Relaxed structures: Pb2CdS2Se

The S and Se atoms of Pb2CdS2Se were arranged in different patterns on the sites that they share. All patterns used one cell of 12 atoms with 6 of these sites, and the atoms and the lattice relaxed.

Pb2CdS2Se (Immm), relaxed in HSE06:
{"group": "Immm", "cell": {"a": 4.128, "b": 5.914, "c": 12.431}, "sites": [["Cd", "2a", 0, 0, 0], ["Pb", "4i", 0, 0, 0.3273], ["S", "4j", 0, 0.5, 0.3518], ["Se", "2d", 0, 0.5, 0]]}

Pb2CdS2Se (Immm), relaxed in PBEsol:
{"group": "Immm", "cell": {"a": 4.088, "b": 5.847, "c": 12.284}, "sites": [["Cd", "2c", 0, 0, 0.5], ["Pb", "4i", 0, 0, 0.1741], ["S", "4j", 0, 0.5, 0.1476], ["Se", "2b", 0, 0.5, 0.5]]}

Pb2CdS2Se (Immm), relaxed in r2SCAN:
{"group": "Immm", "cell": {"a": 4.127, "b": 5.915, "c": 12.453}, "sites": [["Cd", "2a", 0, 0, 0], ["Pb", "4i", 0, 0, 0.327], ["S", "4j", 0, 0.5, 0.3521], ["Se", "2d", 0, 0.5, 0]]}

Pb2CdS2Se (C2), relaxed in PBEsol:
{"group": "C2", "cell": {"a": 7.157, "b": 12.286, "c": 7.156, "beta": 110.6}, "sites": [["Cd", "4c", 0.2495, 0.9057, 0.2417], ["Pb", "4c", 0.2414, 0.2419, 0.2457], ["Pb", "4c", 0.2495, 0.0799, 0.7581], ["S", "2a", 0, 0.0561, 0], ["S", "2a", 0, 0.4112, 0], ["S", "2a", 0, 0.762, 0], ["S", "2b", 0, 0.259, 0.5], ["Se", "2b", 0, 0.558, 0.5], ["Se", "2b", 0, 0.9094, 0.5]]}

Pb2CdS2Se (C2), relaxed in r2SCAN:
{"group": "C2", "cell": {"a": 7.235, "b": 12.461, "c": 7.233, "beta": 110.73}, "sites": [["Cd", "4c", 0.2492, 0.9059, 0.2417], ["Pb", "4c", 0.2418, 0.2427, 0.2466], ["Pb", "4c", 0.2495, 0.0789, 0.7582], ["S", "2a", 0, 0.0561, 0], ["S", "2a", 0, 0.411, 0], ["S", "2a", 0, 0.762, 0], ["S", "2b", 0, 0.2591, 0.5], ["Se", "2b", 0, 0.5584, 0.5], ["Se", "2b", 0, 0.9093, 0.5]]}

Pb2CdS2Se (C2/m), relaxed in PBEsol:
{"group": "C2/m", "cell": {"a": 7.186, "b": 12.286, "c": 7.182, "beta": 111.14}, "sites": [["Cd", "4i", 0.24, 0.5, 0.2407], ["Pb", "8j", 0.2474, 0.3361, 0.7548], ["S", "2a", 0, 0, 0], ["S", "2d", 0, 0.5, 0.5], ["S", "4g", 0, 0.3515, 0], ["Se", "4h", 0, 0.1493, 0.5]]}

Pb2CdS2Se (C2/m), relaxed in r2SCAN:
{"group": "C2/m", "cell": {"a": 7.262, "b": 12.47, "c": 7.258, "beta": 111.28}, "sites": [["Cd", "4i", 0.2408, 0.5, 0.2407], ["Pb", "8j", 0.2471, 0.337, 0.7546], ["S", "2a", 0, 0, 0], ["S", "2d", 0, 0.5, 0.5], ["S", "4g", 0, 0.3521, 0], ["Se", "4h", 0, 0.1497, 0.5]]}
